Magnetic moments of La3Cr5TiO14 (P321)

The starting structure is that of La3Ga5SnO14 (P321), with Ga replaced by Cr, and Sn replaced by Ti.

VASP relaxed the atoms and the lattice in PBE+U, with PBE PAW potentials (O, Ti_pv, Cr_pv, La), a 520 eV cutoff, Gaussian smearing of 0.05 eV, U = 3.7 eV on Cr d and 3×3×4 k-points along the computed cell's own vectors. r2SCAN was run once at that geometry, with no U, from the same starting spins. Its potential for Cr has the 3p shell in the core. The spins are collinear and spin–orbit coupling is left out, so no moment has an orbital part. An atom's moment is the part within a sphere round it, so the atoms' moments needn't add up to the cell's. In a test, such moments on V to Ni lay typically 0.2 to 0.4 μB from measured ordered moments. In a test, a search of spin orders like the one below ended with antiparallel spins for three in four known antiferromagnets, and with parallel ones for seven in eight ferromagnets.

Computing times, on virtual CPUs of a shared Intel Xeon server
Method | k-points | Work | Runs | Total CPU time
PBE+U (VASP) | 3×3×4 | 1 cell of 23 atoms, relaxed | 4 | 2.3 h
r2SCAN (VASP) | 3×3×4 | 1 cell of 23 atoms, fixed geometry | 1 | 59 min
A total includes any relaxation, mostly from another method's geometry, and further runs for band edges, spin states, other properties or references, whose cells and meshes can differ.

A machine-learned potential finds that the relaxed structure, once disturbed, distorts and gains about 72 meV per atom or more. The PBE+U formation energy is against the pure elements, each relaxed by the same method but with no U on Cr. It includes the fitted corrections of Wang et al. (2021) that the Materials Project uses: −0.687 eV for each O and −1.999 eV for each Cr. In a test on known compounds, such values lay typically 0.05 eV per atom from measured enthalpies, and over 0.18 in one case of ten. It doesn't show whether the crystal is stable against other compounds.

The crystal is trigonal (P321). Its 23-atom cell in extended XYZ format, in Å:
23
Lattice="8.1362 0 0 -4.0681 7.0462 0 0 0 5.3802" pbc="T T T"
O -0.413 1.499 4.121
O 2.977 5.939 4.121
O -2.564 6.655 4.121
O 3.655 5.547 1.259
O 7.045 1.107 1.259
O 1.505 0.391 1.259
O 0.709 3.201 1.642
O 0.942 6.06 1.642
O -1.651 4.832 1.642
O 0 4.697 4.49
O 4.068 2.349 0.891
O 2.417 2.214 3.738
O 5.01 0.986 3.738
O 4.777 3.846 3.738
Ti 0 0 0
Cr 4.068 2.349 2.787
Cr 0 4.697 2.593
Cr 0.908 1.572 2.69
Cr -3.161 5.474 2.69
Cr 6.321 0 2.69
La 2.312 4.004 0
La -1.756 3.042 0
La 3.513 0 0

Spin moments in μB, in the same order of atoms:
PBE+U: −0.01 −0.01 −0.01 −0.01 −0.01 −0.01 −0.03 −0.03 −0.03 −0.01 −0.01 −0.03 −0.03 −0.03 0.08 2.85 2.85 2.92 2.92 2.92 0.03 0.03 0.03
r2SCAN: 0.01 0.01 0.01 0.01 0.01 0.01 −0.01 −0.01 −0.01 0.02 0.02 −0.01 −0.01 −0.01 0.11 2.76 2.76 2.85 2.85 2.85 0.04 0.04 0.04

Net spin moment of the 23-atom cell: PBE+U gives 15.00 μB, r2SCAN gives 14.99 μB
Formation energy: PBE+U gives −2.826 eV/atom
Volume: PBE+U gives 13.41 Å³ per atom

In PBE+U the state given has parallel spins, and a gap at the computed k-points. Its spins started with sizes of 0.6 μB on Ti and 4 μB on Cr. The crystal was first relaxed from a start with parallel spins, and two other patterns of signs were then tried at that geometry. The first state is the one given. The nearest other had antiparallel spins that don't cancel, with a net moment of 3.00 μB for this cell, and lay 20 meV per atom of Cr above it. An order that wasn't tried may lie lower. The relaxation kept the symmetry of the atoms and their starting spins. Any distortions of under 0.02 Å were then averaged out.